Relaxed structures: GaAlSe3

In GaAlSe3, a fraction x of the Al atoms was replaced by In. Every composition used one cell of 10 atoms with 2 of these sites, and the atoms and the lattice relaxed.

GaAlSe3 (Cmc21), relaxed in HSE06+D3 (VASP):
{"group": "Cmc2_1", "cell": {"a": 3.775, "b": 19.726, "c": 6.17}, "sites": [["Al", "4a", 0, 0.3297, 0.9369], ["Ga", "4a", 0, 0.1217, 0.0003], ["Se", "4a", 0, 0.1103, 0.6209], ["Se", "4a", 0, 0.2277, 0.2042], ["Se", "4a", 0, 0.4312, 0.6714]]}

Ga2AlInSe6 (Cm), relaxed in HSE06+D3 (VASP):
{"group": "Cm", "cell": {"a": 20.129, "b": 3.851, "c": 6.305, "beta": 91.2}, "sites": [["Al", "2a", 0.3331, 0, 0.0642], ["Ga", "2a", 0.1201, 0, 0.9931], ["Ga", "2a", 0.3805, 0.5, 0.5033], ["In", "2a", 0.171, 0.5, 0.5532], ["Se", "2a", 0.0658, 0.5, 0.8356], ["Se", "2a", 0.1027, 0, 0.3608], ["Se", "2a", 0.2281, 0, 0.8196], ["Se", "2a", 0.2786, 0.5, 0.2874], ["Se", "2a", 0.3893, 0.5, 0.879], ["Se", "2a", 0.4309, 0, 0.3365]]}

Ga2AlInSe6 (Cm), relaxed in rev-vdW-DF2 (VASP):
{"group": "Cm", "cell": {"a": 19.855, "b": 3.889, "c": 6.363, "beta": 90.98}, "sites": [["Al", "2a", 0.1649, 0.5, 0.9372], ["Ga", "2a", 0.1175, 0, 0.4974], ["Ga", "2a", 0.382, 0.5, 0.0047], ["In", "2a", 0.331, 0, 0.4464], ["Se", "2a", 0.0648, 0.5, 0.6656], ["Se", "2a", 0.1061, 0, 0.1208], ["Se", "2a", 0.2216, 0, 0.7152], ["Se", "2a", 0.2713, 0.5, 0.1812], ["Se", "2a", 0.402, 0.5, 0.6368], ["Se", "2a", 0.4387, 0, 0.162]]}

Ga2AlInSe6 (Cm), relaxed in r2SCAN+D3(BJ) (VASP):
{"group": "Cm", "cell": {"a": 19.866, "b": 3.853, "c": 6.312, "beta": 91.15}, "sites": [["Al", "2a", 0.3342, 0, 0.0636], ["Ga", "2a", 0.1189, 0, 0.9931], ["Ga", "2a", 0.3817, 0.5, 0.5036], ["In", "2a", 0.1698, 0.5, 0.5529], ["Se", "2a", 0.0633, 0.5, 0.837], ["Se", "2a", 0.1004, 0, 0.3597], ["Se", "2a", 0.2284, 0, 0.8191], ["Se", "2a", 0.2785, 0.5, 0.2873], ["Se", "2a", 0.3915, 0.5, 0.8786], ["Se", "2a", 0.4333, 0, 0.3379]]}

GaInSe3 (Cmc21), relaxed in rev-vdW-DF2 (VASP):
{"group": "Cmc2_1", "cell": {"a": 3.97, "b": 20.184, "c": 6.499}, "sites": [["Ga", "4a", 0, 0.1159, 0.0029], ["In", "4a", 0, 0.3356, 0.9457], ["Se", "4a", 0, 0.0979, 0.6384], ["Se", "4a", 0, 0.2222, 0.1922], ["Se", "4a", 0, 0.4389, 0.6544]]}
